Relaxed structures: AsSBr

In AsSBr, every Br atom was replaced by Cl or I. Each began in the structure of AsSBr, and the atoms and the lattice relaxed within its symmetry.

AsSBr (P21/m), relaxed in PBEsol+D3(BJ) (GPAW):
{"group": "P2_1/m", "cell": {"a": 5.944, "b": 3.637, "c": 6.406, "beta": 91.59}, "sites": [["As", "2e", 0.4938, 0.75, 0.7781], ["Br", "2e", 0.2153, 0.75, 0.3946], ["S", "2e", 0.2642, 0.25, 0.923]]}

AsSBr (P21/m), relaxed in vdW-DF3-opt1 (Quantum ESPRESSO):
{"group": "P2_1/m", "cell": {"a": 6.175, "b": 3.698, "c": 6.518, "beta": 91.7}, "sites": [["As", "2e", 0.4976, 0.75, 0.7788], ["Br", "2e", 0.2195, 0.75, 0.3925], ["S", "2e", 0.2736, 0.25, 0.9217]]}

AsSBr (P21/m), relaxed in r2SCAN+D4 (VASP):
{"group": "P2_1/m", "cell": {"a": 6.288, "b": 3.714, "c": 6.591, "beta": 90.88}, "sites": [["As", "2e", 0.493, 0.25, 0.2163], ["Br", "2e", 0.2203, 0.75, 0.3836], ["S", "2e", 0.2844, 0.25, 0.9258]]}

AsSBr (P21/m), relaxed in PBEsol+D3 (SIESTA):
{"group": "P2_1/m", "cell": {"a": 6.022, "b": 3.69, "c": 6.481, "beta": 91.6}, "sites": [["As", "2e", 0.4928, 0.75, 0.7767], ["Br", "2e", 0.2179, 0.75, 0.3973], ["S", "2e", 0.2627, 0.25, 0.9216]]}

AsSCl (P21/m), relaxed in rVV10 (our DFT code):
{"group": "P2_1/m", "cell": {"a": 5.881, "b": 3.702, "c": 6.526, "beta": 90.68}, "sites": [["As", "2e", 0.4996, 0.75, 0.7763], ["Cl", "2e", 0.2229, 0.75, 0.394], ["S", "2e", 0.26, 0.25, 0.9258]]}

AsSCl (P21/m), relaxed in vdW-DF3-opt1 (Quantum ESPRESSO):
{"group": "P2_1/m", "cell": {"a": 5.884, "b": 3.633, "c": 6.374, "beta": 90.5}, "sites": [["As", "2e", 0.4992, 0.75, 0.7738], ["Cl", "2e", 0.2245, 0.75, 0.3952], ["S", "2e", 0.2609, 0.25, 0.9251]]}

AsSCl (P21/m), relaxed in r2SCAN+D4 (VASP):
{"group": "P2_1/m", "cell": {"a": 5.995, "b": 3.641, "c": 6.452, "beta": 90.34}, "sites": [["As", "2e", 0.4912, 0.25, 0.7779], ["Cl", "2e", 0.2226, 0.75, 0.6185], ["S", "2e", 0.2729, 0.25, 0.0699]]}

AsSCl (P21/m), relaxed in PBEsol+D3 (SIESTA):
{"group": "P2_1/m", "cell": {"a": 5.772, "b": 3.627, "c": 6.317, "beta": 90.5}, "sites": [["As", "2e", 0.4963, 0.75, 0.771], ["Cl", "2e", 0.221, 0.75, 0.4009], ["S", "2e", 0.2518, 0.25, 0.9226]]}

AsSI (P21/m), relaxed in rVV10 (our DFT code):
{"group": "P2_1/m", "cell": {"a": 6.717, "b": 3.908, "c": 6.851, "beta": 94.63}, "sites": [["As", "2e", 0.4961, 0.25, 0.2112], ["I", "2e", 0.2126, 0.75, 0.377], ["S", "2e", 0.296, 0.25, 0.9097]]}

AsSI (P21/m), relaxed in r2SCAN+D3(BJ) (our DFT code):
{"group": "P2_1/m", "cell": {"a": 6.705, "b": 3.851, "c": 6.862, "beta": 94.01}, "sites": [["As", "2e", 0.2103, 0.75, 0.4887], ["I", "2e", 0.3726, 0.25, 0.2165], ["S", "2e", 0.0914, 0.25, 0.6924]]}

AsSI (P21/m), relaxed in PBEsol+D3(BJ) (GPAW):
{"group": "P2_1/m", "cell": {"a": 6.418, "b": 3.758, "c": 6.549, "beta": 94.19}, "sites": [["As", "2e", 0.4969, 0.75, 0.7835], ["I", "2e", 0.2102, 0.75, 0.3824], ["S", "2e", 0.2868, 0.25, 0.9101]]}

AsSI (P21/m), relaxed in vdW-DF3-opt1 (Quantum ESPRESSO):
{"group": "P2_1/m", "cell": {"a": 6.667, "b": 3.831, "c": 6.727, "beta": 94.6}, "sites": [["As", "2e", 0.2152, 0.75, 0.4979], ["I", "2e", 0.3784, 0.25, 0.2158], ["S", "2e", 0.093, 0.25, 0.7022]]}

AsSI (P21/m), relaxed in r2SCAN+D4 (VASP):
{"group": "P2_1/m", "cell": {"a": 6.706, "b": 3.855, "c": 6.908, "beta": 93.98}, "sites": [["As", "2e", 0.2101, 0.75, 0.4878], ["I", "2e", 0.3721, 0.25, 0.2175], ["S", "2e", 0.0919, 0.25, 0.6905]]}

AsSI (P21/m), relaxed in PBEsol+D3 (SIESTA):
{"group": "P2_1/m", "cell": {"a": 6.582, "b": 3.819, "c": 6.636, "beta": 94.58}, "sites": [["As", "2e", 0.496, 0.75, 0.782], ["I", "2e", 0.2147, 0.75, 0.383], ["S", "2e", 0.2887, 0.25, 0.9069]]}

AsSI (P21/m), held on the lattice of AsSBr, relaxed in HSE06+D3 (VASP):
{"group": "P2_1/m", "cell": {"a": 6.288, "b": 3.711, "c": 6.731, "beta": 90.8}, "sites": [["As", "2e", 0.4981, 0.75, 0.7911], ["I", "2e", 0.2142, 0.75, 0.3887], ["S", "2e", 0.2838, 0.25, 0.9332]]}

AsSI (P21/m), held on the lattice of AsSBr, relaxed in rVV10 (our DFT code):
{"group": "P2_1/m", "cell": {"a": 6.154, "b": 3.773, "c": 6.694, "beta": 91.74}, "sites": [["As", "2e", 0.485, 0.75, 0.7872], ["I", "2e", 0.2085, 0.75, 0.3896], ["S", "2e", 0.2655, 0.25, 0.9299]]}

AsSI (P21/m), held on the lattice of AsSBr, relaxed in r2SCAN+D3(BJ) (our DFT code):
{"group": "P2_1/m", "cell": {"a": 6.259, "b": 3.713, "c": 6.591, "beta": 90.94}, "sites": [["As", "2e", 0.4945, 0.75, 0.7877], ["I", "2e", 0.2116, 0.75, 0.3923], ["S", "2e", 0.2777, 0.25, 0.9293]]}

AsSI (P21/m), held on the lattice of AsSBr, relaxed in vdW-DF3-opt1 (Quantum ESPRESSO):
{"group": "P2_1/m", "cell": {"a": 6.175, "b": 3.698, "c": 6.518, "beta": 91.68}, "sites": [["As", "2e", 0.485, 0.75, 0.7834], ["I", "2e", 0.2087, 0.75, 0.3913], ["S", "2e", 0.2674, 0.25, 0.9267]]}

AsSI (P21/m), held on the lattice of AsSBr, relaxed in r2SCAN+D4 (VASP):
{"group": "P2_1/m", "cell": {"a": 6.292, "b": 3.715, "c": 6.588, "beta": 90.92}, "sites": [["As", "2e", 0.4955, 0.75, 0.7875], ["I", "2e", 0.2118, 0.75, 0.3925], ["S", "2e", 0.2794, 0.25, 0.9287]]}

AsSI (P21/m), held on the lattice of AsSBr, relaxed in PBEsol+D3 (SIESTA):
{"group": "P2_1/m", "cell": {"a": 6.022, "b": 3.69, "c": 6.481, "beta": 91.59}, "sites": [["As", "2e", 0.4747, 0.75, 0.7823], ["I", "2e", 0.2083, 0.75, 0.3922], ["S", "2e", 0.2542, 0.25, 0.9285]]}
